Crystal record: Zr3Co2Cu (Cmmm)

The starting structure is a calculated one from the Alexandria database (agm005820757).

We optimised the atoms and lattice with plane-wave r2SCAN in VASP, keeping the symmetry. We then ran vdW-DF3-opt2 (Quantum ESPRESSO) on the result. For comparison we relaxed it with PBEsol (VASP) and the machine-learned potential SevenNet-l3i5.

Computing times, on virtual CPUs of a shared Intel Xeon server
Method | k-points | One run
r2SCAN (VASP) | 9×9×12 | not given
r2SCAN (GPAW) | 9×9×12 | 8.7 min on 8 CPUs
PBEsol (VASP) | 9×9×12 | not given
vdW-DF3-opt2 (Quantum ESPRESSO) | 9×9×12 | not given
LAK (VASP) | 9×9×12 | not given
SevenNet-l3i5 | n/a | under 1 s on 1 CPU
One run is the wall time to compute the 6-atom cell from scratch, at fixed geometry with those k-points, plus any analysis of its bands, orbitals and charges, which differs between methods.

The properties listed below are for a state with no moment on Co. vdW-DF3-opt2 is a nonlocal van der Waals functional of the third generation, whose exchange and kernel were fitted together to molecular dimers. The density of states is a broadened average over interpolated bands, and can be 20% or more from the value at the Fermi level itself.

Method | Formation energy (eV/atom) | Volume per atom (Å³) | Density of states at E_F (states/eV per atom)
r2SCAN | −0.158 | 16.28 | 0.90
PBEsol | −0.246 | 15.86 | 0.97
SevenNet-l3i5 | −0.242 | 16.45 | n/a
vdW-DF3-opt2 | n/a | n/a | 0.98

It has no band gap in r2SCAN, and the states at the Fermi level are mainly Co d and Zr d.

At 0 K, SevenNet-l3i5 finds it unstable, with imaginary vibration at the zone centre (down to 51i cm⁻¹).

data_Zr3Co2Cu
_symmetry_space_group_name_H-M 'Cmmm'
_symmetry_Int_Tables_number 65
_cell_length_a 4.525
_cell_length_b 13.508
_cell_length_c 3.195
_cell_angle_alpha 90
_cell_angle_beta 90
_cell_angle_gamma 90
loop_
_atom_site_label
_atom_site_fract_x
_atom_site_fract_y
_atom_site_fract_z
Co1 0 0.1683 0.5
Cu1 0 0.5 0.5
Zr1 0 0 0
Zr2 0 0.3306 0